Computed properties of In2AgSb (Amm2)

This crystal was derived from In2AuSb (Amm2) by replacing Au by Ag.

How was it computed?
The geometry is from PBEsol (VASP, 500 eV cutoff) under symmetry constraints. Single-point runs followed with the hybrid HSE06 (VASP) and the hybrid HSE12s (VASP). Values from the machine-learned potential PET-OMat-S follow a separate relaxation.

Computing times, on virtual CPUs of a shared Intel Xeon server
Method | k-points | One run
PBEsol (VASP) | 9×8×8 | not given
r2SCAN (GPAW) | 9×8×8 | 4.5 min on 8 CPUs
OFR2 (VASP) | 9×8×8 | not given
HSE06 (VASP) | 8×6×6 | not given
HSE12s (VASP) | 8×6×6 | not given
PET-OMat-S | n/a | under 1 s on 1 CPU
One run is the wall time to compute the 4-atom cell from scratch, at fixed geometry with those k-points, plus any analysis of its bands, orbitals and charges, which differs between methods. HSE06 (VASP) takes its exact exchange from every second k-point along each axis.

The cell's proportions changed by 25% as it relaxed. The Fermi velocity is from interpolated bands, which at times puts it 10 to 20% too low. HSE06 tends to make a metal's bands too wide and its moments too large, so a GGA is often nearer to measurement. HSE12s tends to make a metal's bands too wide and its moments too large, so a GGA is often nearer to measurement. HSE12s is a refit of the screened hybrid HSE06, with more exact exchange of half the range. The density of states is a broadened average over interpolated bands, and can be 20% or more from the value at the Fermi level itself.

Where are the atoms?
The crystal is orthorhombic (Amm2). Its primitive cell in POSCAR format:
In2AgSb
1.0
4.611 0 0
0 2.5706 4.707
0 -2.5706 4.707
In Sb Ag
2 1 1
Direct
0 0.5835 0.5835
0.5 0.1538 0.1538
0.5 0.8099 0.8099
0 0.9723 0.9723

What is known of its stability?
At 0 K, PET-OMat-S finds a vibration that is very soft or unstable. In PBEsol it is unstable against its elements.

What does the calculation predict?
Property | Method and value
Formation energy (eV/atom) | PBEsol gives 0.070, PET-OMat-S gives 0.011
Volume per atom (Å³) | PBEsol gives 27.90, PET-OMat-S gives 30.34
Bulk modulus (GPa) | PET-OMat-S gives 39
Density of states at E_F (states/eV per atom) | PBEsol gives 0.30, HSE06 gives 0.20, HSE12s gives 0.22
Mean Fermi velocity (10⁵ m/s) | PBEsol gives 5.8, HSE06 gives 7.0, HSE12s gives 6.7

It has no band gap in PBEsol. It has none in HSE06 or HSE12s either. With 12×11×11 k-points in place of 9×8×8, PBEsol gives a density of states at E_F of 0.33 states/eV per atom.